Relaxed structures: Sc3AlN4

Films of Sc3AlN4 with (010) faces were cut to different thicknesses. Each has the bulk's composition, and bare surfaces. Indices refer to the conventional cell of the ordered crystal (P21/m). On the cubic axes of the simpler crystal in which Al and Sc aren't told apart, (010) is of the type {110}. The in-plane lattice was held at the bulk's, and all atoms relaxed.

Sc3AlN4 (P21/m), relaxed in PBEsol (VASP):
{"group": "P2_1/m", "cell": {"a": 5.368, "b": 3.096, "c": 10.254, "beta": 99.61}, "sites": [["Al", "2e", 0.3769, 0.25, 0.379], ["N", "2e", 0.0044, 0.25, 0.2565], ["N", "2e", 0.2517, 0.25, 0.9995], ["N", "2e", 0.2684, 0.75, 0.4951], ["N", "2e", 0.4936, 0.75, 0.2599], ["Sc", "2e", 0.1257, 0.75, 0.1291], ["Sc", "2e", 0.1302, 0.25, 0.6202], ["Sc", "2e", 0.3767, 0.75, 0.8709]]}

The (010) surface of Sc3AlN4 (P21/m), 4.6 Å film, relaxed in PBEsol (VASP):
24
Lattice="10.2544 0.0002 0 -0.8958 5.2927 0 0 0 16.0963" pbc="T T F"
Sc 8.317 2.968 6.24
N 6.783 4.262 6.395
Sc 3.142 4.553 6.541
Sc 1.238 0.939 6.554
N 4.914 1.183 6.591
N 2.214 2.743 6.578
N -0.656 4.389 6.595
Al 5.715 2.824 6.793
N 2.668 0.126 8.048
Sc 6.336 0.353 8.048
N -0.05 1.564 8.048
Al 3.476 1.926 8.048
N 7.355 2.138 8.048
Sc 0.703 3.514 8.048
N 4.453 3.677 8.048
Sc 8.196 5.149 8.048
Al 5.715 2.824 9.303
Sc 1.238 0.939 9.542
N 4.914 1.183 9.506
N 2.214 2.743 9.519
N -0.656 4.389 9.501
Sc 3.142 4.553 9.555
N 6.783 4.262 9.701
Sc 8.317 2.968 9.856

The (010) surface of Sc3AlN4 (P21/m), 6.2 Å film, relaxed in PBEsol (VASP):
32
Lattice="10.2544 0.0002 0 -0.8958 5.2927 0 0 0 17.6444" pbc="T T F"
Sc 8.687 2.094 6.485
Sc 1.282 0.67 6.569
N 5.017 1.532 6.572
N 2.248 2.627 6.648
N -0.609 3.965 6.555
Sc 3.223 4.473 6.601
N 6.657 4.951 6.561
Al 5.887 3.236 6.927
Al 3.644 1.929 7.797
N 2.701 0.039 7.901
Sc 6.323 0.635 7.91
N -0.199 1.318 7.856
N 7.367 2.565 7.926
Sc 8.191 4.625 7.886
Sc 0.796 3.297 7.969
N 4.488 3.868 8.106
N 4.87 1.425 9.538
Sc 8.563 1.996 9.675
N 1.992 2.728 9.718
Sc 3.036 4.658 9.734
N 6.658 5.254 9.744
Sc 1.168 0.668 9.759
Al 5.715 3.364 9.847
N 9.557 3.975 9.788
Al 3.472 2.057 10.717
Sc 6.136 0.82 11.043
N 7.11 2.666 10.996
N 2.701 0.342 11.083
N 9.968 1.328 11.09
N 4.342 3.761 11.073
Sc 8.077 4.623 11.076
Sc 0.672 3.199 11.159

The (010) surface of Sc3AlN4 (P21/m), 7.7 Å film, relaxed in PBEsol (VASP):
40
Lattice="10.2544 0.0002 0 -0.8958 5.2927 0 0 0 19.1925" pbc="T T F"
Sc 1.261 0.75 6.54
Sc 8.614 2.24 6.487
N -0.658 3.986 6.511
N 6.561 4.88 6.53
N 4.896 1.525 6.642
N 2.211 2.66 6.617
Sc 3.189 4.499 6.566
Al 5.79 3.201 6.881
N 2.634 0.05 7.946
N 10.016 1.363 7.886
Sc 8.134 4.686 7.946
Sc 6.298 0.625 7.952
Al 3.538 1.978 8.012
N 7.238 2.606 8.047
Sc 0.753 3.35 7.992
N 4.449 3.888 8.124
Sc 1.195 0.705 9.596
N 4.82 1.425 9.596
Sc 8.587 2.034 9.596
N 2.166 2.6 9.596
Al 5.773 3.276 9.596
N -0.667 4 9.596
Sc 3.111 4.664 9.596
N 6.761 5.234 9.596
N 7.238 2.606 11.145
N 4.449 3.888 11.068
N 2.634 0.05 11.247
Sc 6.298 0.625 11.24
Al 3.538 1.978 11.181
Sc 0.753 3.35 11.201
Sc 8.134 4.686 11.246
N 10.016 1.363 11.306
Al 5.79 3.201 12.312
N 4.896 1.525 12.55
N 2.211 2.66 12.575
Sc 3.189 4.499 12.627
Sc 1.261 0.75 12.652
Sc 8.614 2.24 12.705
N -0.658 3.986 12.681
N 6.561 4.88 12.662
